Orthorhombic ReRu2 from first principles

ReRu2 was modelled from Re (P63/mmc) by replacing 66.7% of the Re by Ru in an ordered pattern.

How was it computed?
VASP relaxed the cell in PBE, with PBE PAW potentials (Ru_pv, Re), a 450 eV cutoff, Gaussian smearing of 0.1 eV. A copy was also relaxed with the machine-learned potential SevenNet-l3i5.

Computing times, on virtual CPUs of a shared server
Method | k-points | One run
PBE (VASP) | 9×9×9 | 5 min on 1 CPU
r2SCAN (VASP) | 9×9×9 | 7.8 min on 2 CPUs
SevenNet-l3i5 | n/a | under 1 s on 1 CPU
One run is the wall time to compute the 6-atom cell from scratch, at fixed geometry with those k-points, plus any analysis of its bands, orbitals and charges, which differs between methods.

The plasma energy is the unscreened one, from the bands' slopes on the Fermi surface, which was sampled on a fine grid of its own, and not on the k-mesh. It is not the plasmon's energy, which is shifted by transitions between bands. Among metals that have been measured, Drude fits to optical data mostly come within 10% of such values for simple and noble metals. They are up to about 40% lower for transition metals and their compounds, and lower still for strongly correlated ones. The mean over directions is a root mean square. Spin-orbit coupling can matter with Re: in tests on metals with 5d elements, it lowered the plasma energy by 5% typically and 17% at most. The product ρλ of resistivity and mean free path follows from the Fermi surface alone, which was sampled on a fine grid of its own, and not on the k-mesh. It assumes one mean free path λ for all electrons, and gives neither ρ nor λ by itself. The smaller it is, the less resistivity a thin film's or wire's surfaces add. As a guide to real films it is rough: among metals that have been measured, fits to resistivity against thickness match it for some, and are larger for most, at times tenfold. The mean over directions is a harmonic one. Spin-orbit coupling can matter with Re: in tests on W and Pt, it raised ρλ by 10 to 25%.

What does the calculation predict?
Method | Formation energy (eV/atom) | Volume per atom (Å³) | Drude plasma energy (mean over directions), in eV | Resistivity times mean free path, ρλ (mean over directions), in 10⁻¹⁶ Ω m²
PBE | −0.067 | 14.12 | 6.45 | 6.81
SevenNet-l3i5 | −0.123 | 14.33 | n/a | n/a

It has no band gap in PBE, and the states at the Fermi level are mainly Ru d and Re d.

What is known of its stability?
At 0 K, SevenNet-l3i5 finds no imaginary vibration in a supercell of 48 atoms. Its PBE energy of mixing from Re and Ru in the P63/mmc structure is −65 meV/atom.

Where are the atoms?
The crystal is orthorhombic (Cmcm). Its primitive cell in extended XYZ format, in Å:
6
Lattice="0 0 4.3169 0 4.7608 0 -4.1213 2.3804 0" pbc="T T T"
Ru -0.01 1.592 1.079
Ru -1.364 3.972 1.079
Ru -0.01 3.169 3.238
Ru -1.364 0.789 3.238
Re -2.748 6.34 1.079
Re -2.748 3.182 3.238